Relaxed structures: RuSn8

In RuSn8, a fraction x of the Sn atoms was replaced by Pb. Every composition used one cell of 9 atoms with 8 of these sites, and the atoms and the lattice relaxed.

RuSn8 (P-62m), relaxed in vdW-DF2 (VASP):
{"group": "P-62m", "cell": {"a": 8.459, "c": 4.387}, "sites": [["Ru", "1a", 0, 0, 0], ["Sn", "2d", "1/3", "2/3", 0.5], ["Sn", "3f", 0, 0.341, 0], ["Sn", "3g", 0, 0.7668, 0.5]]}

RuSn8 (P-62m), relaxed in r2SCAN+SOC (our DFT code):
{"group": "P-62m", "cell": {"a": 7.948, "c": 4.204}, "sites": [["Ru", "1a", 0, 0, 0], ["Sn", "2d", "1/3", "2/3", 0.5], ["Sn", "3f", 0, 0.3514, 0], ["Sn", "3g", 0, 0.7649, 0.5]]}

RuSn8 (P-62m), relaxed in HISS (our DFT code):
{"group": "P-62m", "cell": {"a": 7.972, "c": 4.087}, "sites": [["Ru", "1a", 0, 0, 0], ["Sn", "2d", "1/3", "2/3", 0.5], ["Sn", "3f", 0, 0.3495, 0], ["Sn", "3g", 0, 0.765, 0.5]]}

RuSn8 (P-62m), relaxed in rev-vdW-DF2 (CP2K):
{"group": "P-62m", "cell": {"a": 8.21, "c": 4.193}, "sites": [["Ru", "1a", 0, 0, 0], ["Sn", "2d", "1/3", "2/3", 0.5], ["Sn", "3f", 0, 0.3512, 0], ["Sn", "3g", 0, 0.7645, 0.5]]}

RuSn5Pb3 (P-62m), relaxed in PBEsol (our DFT code):
{"group": "P-62m", "cell": {"a": 8.061, "c": 4.125}, "sites": [["Pb", "3f", 0, 0.366, 0], ["Ru", "1a", 0, 0, 0], ["Sn", "2d", "1/3", "2/3", 0.5], ["Sn", "3g", 0, 0.7689, 0.5]]}

RuSn5Pb3 (P-62m), relaxed in r2SCAN+SOC (our DFT code):
{"group": "P-62m", "cell": {"a": 8.001, "c": 4.31}, "sites": [["Pb", "3f", 0, 0.3631, 0], ["Ru", "1a", 0, 0, 0], ["Sn", "2d", "1/3", "2/3", 0.5], ["Sn", "3g", 0, 0.7701, 0.5]]}

RuSn5Pb3 (P-62m), relaxed in HISS (our DFT code):
{"group": "P-62m", "cell": {"a": 8.05, "c": 4.171}, "sites": [["Pb", "3f", 0, 0.3614, 0], ["Ru", "1a", 0, 0, 0], ["Sn", "2d", "1/3", "2/3", 0.5], ["Sn", "3g", 0, 0.7712, 0.5]]}

RuSn3Pb5 (Amm2), relaxed in PBEsol (our DFT code):
{"group": "Amm2", "cell": {"a": 4.161, "b": 13.767, "c": 8.357}, "sites": [["Pb", "2a", 0, 0, 0.3482], ["Pb", "4d", 0, 0.1852, 0.8154], ["Pb", "4e", 0.5, 0.126, 0.1159], ["Ru", "2a", 0, 0, 0.9911], ["Sn", "2b", 0.5, 0, 0.7808], ["Sn", "4e", 0.5, 0.1518, 0.5087]]}

RuSn3Pb5 (Amm2), relaxed in vdW-DF2 (VASP):
{"group": "Amm2", "cell": {"a": 4.475, "b": 14.602, "c": 8.845}, "sites": [["Pb", "2a", 0, 0, 0.3358], ["Pb", "4d", 0, 0.1813, 0.8173], ["Pb", "4e", 0.5, 0.1274, 0.1143], ["Ru", "2a", 0, 0, 0.9862], ["Sn", "2b", 0.5, 0, 0.7896], ["Sn", "4e", 0.5, 0.1476, 0.5126]]}

RuSn3Pb5 (Amm2), relaxed in r2SCAN+SOC (our DFT code):
{"group": "Amm2", "cell": {"a": 4.308, "b": 13.821, "c": 8.336}, "sites": [["Pb", "2a", 0, 0, 0.6534], ["Pb", "4d", 0, 0.1798, 0.1854], ["Pb", "4e", 0.5, 0.1255, 0.8844], ["Ru", "2a", 0, 0, 0.0094], ["Sn", "2b", 0.5, 0, 0.2172], ["Sn", "4e", 0.5, 0.1506, 0.4902]]}

RuSn3Pb5 (Amm2), relaxed in HSE06 (our DFT code):
{"group": "Amm2", "cell": {"a": 4.225, "b": 13.839, "c": 8.378}, "sites": [["Pb", "2a", 0, 0, 0.3456], ["Pb", "4d", 0, 0.1819, 0.8161], ["Pb", "4e", 0.5, 0.1249, 0.115], ["Ru", "2a", 0, 0, 0.9906], ["Sn", "2b", 0.5, 0, 0.7829], ["Sn", "4e", 0.5, 0.151, 0.5094]]}

RuSn3Pb5 (Amm2), relaxed in HISS (our DFT code):
{"group": "Amm2", "cell": {"a": 4.211, "b": 13.775, "c": 8.354}, "sites": [["Pb", "2a", 0, 0, 0.3444], ["Pb", "4d", 0, 0.181, 0.8166], ["Pb", "4e", 0.5, 0.1248, 0.1147], ["Ru", "2a", 0, 0, 0.9907], ["Sn", "2b", 0.5, 0, 0.7829], ["Sn", "4e", 0.5, 0.1508, 0.5097]]}

RuSn3Pb5 (Amm2), relaxed in rev-vdW-DF2 (CP2K):
{"group": "Amm2", "cell": {"a": 4.287, "b": 14.2, "c": 8.612}, "sites": [["Pb", "2a", 0, 0, 0.6535], ["Pb", "4d", 0, 0.1843, 0.1839], ["Pb", "4e", 0.5, 0.1255, 0.8848], ["Ru", "2a", 0, 0, 0.0103], ["Sn", "2b", 0.5, 0, 0.2173], ["Sn", "4e", 0.5, 0.1515, 0.4907]]}

RuSnPb7 (P-6), relaxed in PBEsol (our DFT code):
{"group": "P-6", "cell": {"a": 8.943, "c": 3.516}, "sites": [["Pb", "1f", "2/3", "1/3", 0.5], ["Pb", "3j", 0.0057, 0.3626, 0], ["Pb", "3k", 0.2496, 0.2467, 0.5], ["Ru", "1a", 0, 0, 0], ["Sn", "1d", "1/3", "2/3", 0.5]]}

RuSnPb7 (P-6), relaxed in r2SCAN+SOC (our DFT code):
{"group": "P-6", "cell": {"a": 9.042, "c": 3.583}, "sites": [["Pb", "1f", "2/3", "1/3", 0.5], ["Pb", "3j", 0.0078, 0.3634, 0], ["Pb", "3k", 0.2446, 0.2408, 0.5], ["Ru", "1a", 0, 0, 0], ["Sn", "1d", "1/3", "2/3", 0.5]]}

RuSnPb7 (P-6), relaxed in HISS (our DFT code):
{"group": "P-6", "cell": {"a": 9.04, "c": 3.501}, "sites": [["Pb", "1f", "2/3", "1/3", 0.5], ["Pb", "3j", 0.0059, 0.3621, 0], ["Pb", "3k", 0.2466, 0.2433, 0.5], ["Ru", "1a", 0, 0, 0], ["Sn", "1d", "1/3", "2/3", 0.5]]}

RuPb8 (P-62m), relaxed in PBEsol (our DFT code):
{"group": "P-62m", "cell": {"a": 9.006, "c": 3.524}, "sites": [["Pb", "2d", "1/3", "2/3", 0.5], ["Pb", "3f", 0, 0.3552, 0], ["Pb", "3g", 0, 0.7535, 0.5], ["Ru", "1a", 0, 0, 0]]}

RuPb8 (P-62m), relaxed in vdW-DF2 (VASP):
{"group": "P-62m", "cell": {"a": 9.593, "c": 3.747}, "sites": [["Pb", "2d", "1/3", "2/3", 0.5], ["Pb", "3f", 0, 0.359, 0], ["Pb", "3g", 0, 0.7628, 0.5], ["Ru", "1a", 0, 0, 0]]}

RuPb8 (P-62m), relaxed in r2SCAN+SOC (our DFT code):
{"group": "P-62m", "cell": {"a": 9.11, "c": 3.597}, "sites": [["Pb", "2d", "1/3", "2/3", 0.5], ["Pb", "3f", 0, 0.3546, 0], ["Pb", "3g", 0, 0.7595, 0.5], ["Ru", "1a", 0, 0, 0]]}

RuPb8 (P-62m), relaxed in HSE06 (our DFT code):
{"group": "P-62m", "cell": {"a": 9.131, "c": 3.522}, "sites": [["Pb", "2d", "1/3", "2/3", 0.5], ["Pb", "3f", 0, 0.3547, 0], ["Pb", "3g", 0, 0.7563, 0.5], ["Ru", "1a", 0, 0, 0]]}

RuPb8 (P-62m), relaxed in HISS (our DFT code):
{"group": "P-62m", "cell": {"a": 9.11, "c": 3.505}, "sites": [["Pb", "2d", "1/3", "2/3", 0.5], ["Pb", "3f", 0, 0.3545, 0], ["Pb", "3g", 0, 0.7567, 0.5], ["Ru", "1a", 0, 0, 0]]}

RuPb8 (P-62m), relaxed in rev-vdW-DF2 (CP2K):
{"group": "P-62m", "cell": {"a": 9.273, "c": 3.651}, "sites": [["Pb", "2d", "1/3", "2/3", 0.5], ["Pb", "3f", 0, 0.3573, 0], ["Pb", "3g", 0, 0.7577, 0.5], ["Ru", "1a", 0, 0, 0]]}
